Relaxed structures: CoNi2Ga

A uniaxial stress strained CoNi2Ga along [001]. Positive strain is tensile. The atoms and the rest of the lattice relaxed, so that the only stress is the imposed one.

CoNi2Ga (P4/mmm), spin-polarized, relaxed in rVV10 (VASP):
{"group": "P4/mmm", "cell": {"a": 3.585, "c": 3.643}, "sites": [["Co", "1a", 0, 0, 0], ["Ga", "1c", 0.5, 0.5, 0], ["Ni", "2e", 0, 0.5, 0.5]]}

CoNi2Ga (P4/mmm), spin-polarized, relaxed in OFR2 (VASP):
{"group": "P4/mmm", "cell": {"a": 3.557, "c": 3.499}, "sites": [["Co", "1a", 0, 0, 0], ["Ga", "1c", 0.5, 0.5, 0], ["Ni", "2e", 0, 0.5, 0.5]]}

CoNi2Ga (P4/mmm), -1% uniaxial strain along [001], spin-polarized, relaxed in r2SCAN (our DFT code):
{"group": "P4/mmm", "cell": {"a": 3.624, "c": 3.444}, "sites": [["Co", "1a", 0, 0, 0], ["Ga", "1c", 0.5, 0.5, 0], ["Ni", "2e", 0, 0.5, 0.5]]}

CoNi2Ga (P4/mmm), -1% uniaxial strain along [001], spin-polarized, relaxed in PBEsol (our DFT code):
{"group": "P4/mmm", "cell": {"a": 3.529, "c": 3.531}, "sites": [["Co", "1a", 0, 0, 0], ["Ga", "1c", 0.5, 0.5, 0], ["Ni", "2e", 0, 0.5, 0.5]]}

CoNi2Ga (P4/mmm), -1% uniaxial strain along [001], spin-polarized, relaxed in rVV10 (VASP):
{"group": "P4/mmm", "cell": {"a": 3.6, "c": 3.607}, "sites": [["Co", "1a", 0, 0, 0], ["Ga", "1c", 0.5, 0.5, 0], ["Ni", "2e", 0, 0.5, 0.5]]}

CoNi2Ga (P4/mmm), -1% uniaxial strain along [001], spin-polarized, relaxed in OFR2 (VASP):
{"group": "P4/mmm", "cell": {"a": 3.574, "c": 3.464}, "sites": [["Co", "1a", 0, 0, 0], ["Ga", "1c", 0.5, 0.5, 0], ["Ni", "2e", 0, 0.5, 0.5]]}

CoNi2Ga (P4/mmm), -1% uniaxial strain along [001], spin-polarized, relaxed in r2SCAN+rVV10 (our DFT code):
{"group": "P4/mmm", "cell": {"a": 3.61, "c": 3.434}, "sites": [["Co", "1a", 0, 0, 0], ["Ga", "1c", 0.5, 0.5, 0], ["Ni", "2e", 0, 0.5, 0.5]]}

CoNi2Ga (P4/mmm), -1% uniaxial strain along [001], spin-polarized, relaxed in HSE06 (our DFT code) (doubtful):
{"group": "P4/mmm", "cell": {"a": 3.715, "c": 3.394}, "sites": [["Co", "1a", 0, 0, 0], ["Ga", "1c", 0.5, 0.5, 0], ["Ni", "2e", 0, 0.5, 0.5]]}

CoNi2Ga (P4/mmm), -2% uniaxial strain along [001], spin-polarized, relaxed in r2SCAN (our DFT code):
{"group": "P4/mmm", "cell": {"a": 3.639, "c": 3.409}, "sites": [["Co", "1a", 0, 0, 0], ["Ga", "1c", 0.5, 0.5, 0], ["Ni", "2e", 0, 0.5, 0.5]]}

CoNi2Ga (P4/mmm), -2% uniaxial strain along [001], spin-polarized, relaxed in PBEsol (our DFT code):
{"group": "P4/mmm", "cell": {"a": 3.544, "c": 3.496}, "sites": [["Co", "1a", 0, 0, 0], ["Ga", "1c", 0.5, 0.5, 0], ["Ni", "2e", 0, 0.5, 0.5]]}

CoNi2Ga (P4/mmm), -2% uniaxial strain along [001], spin-polarized, relaxed in rVV10 (VASP):
{"group": "P4/mmm", "cell": {"a": 3.616, "c": 3.571}, "sites": [["Co", "1a", 0, 0, 0], ["Ga", "1c", 0.5, 0.5, 0], ["Ni", "2e", 0, 0.5, 0.5]]}

CoNi2Ga (P4/mmm), -2% uniaxial strain along [001], spin-polarized, relaxed in OFR2 (VASP):
{"group": "P4/mmm", "cell": {"a": 3.591, "c": 3.429}, "sites": [["Co", "1a", 0, 0, 0], ["Ga", "1c", 0.5, 0.5, 0], ["Ni", "2e", 0, 0.5, 0.5]]}

CoNi2Ga (P4/mmm), -2% uniaxial strain along [001], spin-polarized, relaxed in r2SCAN+rVV10 (our DFT code):
{"group": "P4/mmm", "cell": {"a": 3.625, "c": 3.399}, "sites": [["Co", "1a", 0, 0, 0], ["Ga", "1c", 0.5, 0.5, 0], ["Ni", "2e", 0, 0.5, 0.5]]}

CoNi2Ga (P4/mmm), -2% uniaxial strain along [001], spin-polarized, relaxed in HSE06 (our DFT code) (doubtful):
{"group": "P4/mmm", "cell": {"a": 3.731, "c": 3.36}, "sites": [["Co", "1a", 0, 0, 0], ["Ga", "1c", 0.5, 0.5, 0], ["Ni", "2e", 0, 0.5, 0.5]]}

CoNi2Ga (P4/mmm), -3% uniaxial strain along [001], spin-polarized, relaxed in r2SCAN (our DFT code):
{"group": "P4/mmm", "cell": {"a": 3.655, "c": 3.374}, "sites": [["Co", "1a", 0, 0, 0], ["Ga", "1c", 0.5, 0.5, 0], ["Ni", "2e", 0, 0.5, 0.5]]}

CoNi2Ga (P4/mmm), -3% uniaxial strain along [001], spin-polarized, relaxed in PBEsol (our DFT code):
{"group": "P4/mmm", "cell": {"a": 3.56, "c": 3.46}, "sites": [["Co", "1a", 0, 0, 0], ["Ga", "1c", 0.5, 0.5, 0], ["Ni", "2e", 0, 0.5, 0.5]]}

CoNi2Ga (P4/mmm), -3% uniaxial strain along [001], spin-polarized, relaxed in rVV10 (VASP):
{"group": "P4/mmm", "cell": {"a": 3.632, "c": 3.534}, "sites": [["Co", "1a", 0, 0, 0], ["Ga", "1c", 0.5, 0.5, 0], ["Ni", "2e", 0, 0.5, 0.5]]}

CoNi2Ga (P4/mmm), -3% uniaxial strain along [001], spin-polarized, relaxed in OFR2 (VASP):
{"group": "P4/mmm", "cell": {"a": 3.608, "c": 3.394}, "sites": [["Co", "1a", 0, 0, 0], ["Ga", "1c", 0.5, 0.5, 0], ["Ni", "2e", 0, 0.5, 0.5]]}

CoNi2Ga (P4/mmm), -3% uniaxial strain along [001], spin-polarized, relaxed in r2SCAN+rVV10 (our DFT code):
{"group": "P4/mmm", "cell": {"a": 3.641, "c": 3.365}, "sites": [["Co", "1a", 0, 0, 0], ["Ga", "1c", 0.5, 0.5, 0], ["Ni", "2e", 0, 0.5, 0.5]]}

CoNi2Ga (P4/mmm), -3% uniaxial strain along [001], spin-polarized, relaxed in HSEsol (our DFT code):
{"group": "P4/mmm", "cell": {"a": 3.675, "c": 3.301}, "sites": [["Co", "1a", 0, 0, 0], ["Ga", "1c", 0.5, 0.5, 0], ["Ni", "2e", 0, 0.5, 0.5]]}

CoNi2Ga (P4/mmm), -3% uniaxial strain along [001], spin-polarized, relaxed in HSE06 (our DFT code) (doubtful):
{"group": "P4/mmm", "cell": {"a": 3.829, "c": 3.326}, "sites": [["Co", "1a", 0, 0, 0], ["Ga", "1c", 0.5, 0.5, 0], ["Ni", "2e", 0, 0.5, 0.5]]}

CoNi2Ga (P4/mmm), -3% uniaxial strain along [001], other dimensions held, spin-polarized, relaxed in r2SCAN (our DFT code):
{"group": "P4/mmm", "cell": {"a": 3.609, "c": 3.374}, "sites": [["Co", "1a", 0, 0, 0], ["Ga", "1c", 0.5, 0.5, 0], ["Ni", "2e", 0, 0.5, 0.5]]}

CoNi2Ga (P4/mmm), -3% uniaxial strain along [001], other dimensions held, spin-polarized, relaxed in PBEsol (our DFT code):
{"group": "P4/mmm", "cell": {"a": 3.515, "c": 3.46}, "sites": [["Co", "1a", 0, 0, 0], ["Ga", "1c", 0.5, 0.5, 0], ["Ni", "2e", 0, 0.5, 0.5]]}

CoNi2Ga (P4/mmm), -3% uniaxial strain along [001], other dimensions held, spin-polarized, relaxed in rVV10 (VASP):
{"group": "P4/mmm", "cell": {"a": 3.585, "c": 3.534}, "sites": [["Co", "1a", 0, 0, 0], ["Ga", "1c", 0.5, 0.5, 0], ["Ni", "2e", 0, 0.5, 0.5]]}

CoNi2Ga (P4/mmm), -3% uniaxial strain along [001], other dimensions held, spin-polarized, relaxed in OFR2 (VASP):
{"group": "P4/mmm", "cell": {"a": 3.557, "c": 3.394}, "sites": [["Co", "1a", 0, 0, 0], ["Ga", "1c", 0.5, 0.5, 0], ["Ni", "2e", 0, 0.5, 0.5]]}

CoNi2Ga (P4/mmm), -3% uniaxial strain along [001], other dimensions held, spin-polarized, relaxed in r2SCAN+rVV10 (our DFT code):
{"group": "P4/mmm", "cell": {"a": 3.595, "c": 3.365}, "sites": [["Co", "1a", 0, 0, 0], ["Ga", "1c", 0.5, 0.5, 0], ["Ni", "2e", 0, 0.5, 0.5]]}

CoNi2Ga (P4/mmm), -3% uniaxial strain along [001], other dimensions held, spin-polarized, relaxed in HSE06 (our DFT code) (doubtful):
{"group": "P4/mmm", "cell": {"a": 3.698, "c": 3.326}, "sites": [["Co", "1a", 0, 0, 0], ["Ga", "1c", 0.5, 0.5, 0], ["Ni", "2e", 0, 0.5, 0.5]]}
